Relaxed structures: Hg2ZnSTe2

In Hg2ZnSTe2, every Zn atom was replaced by Be, Mg or Cd. Each began in the structure of Hg2ZnSTe2, and the atoms and the lattice relaxed within its symmetry.

Hg2CdSTe2 (Imm2), held on the lattice of Hg2ZnSTe2, relaxed in PBEsol (VASP):
{"group": "Imm2", "cell": {"a": 4.316, "b": 4.385, "c": 18.397}, "sites": [["Cd", "2a", 0, 0, 0.6536], ["Hg", "2a", 0, 0, 0.0141], ["Hg", "2a", 0, 0, 0.3336], ["S", "2b", 0, 0.5, 0.0841], ["Te", "2b", 0, 0.5, 0.4225], ["Te", "2b", 0, 0.5, 0.7421]]}
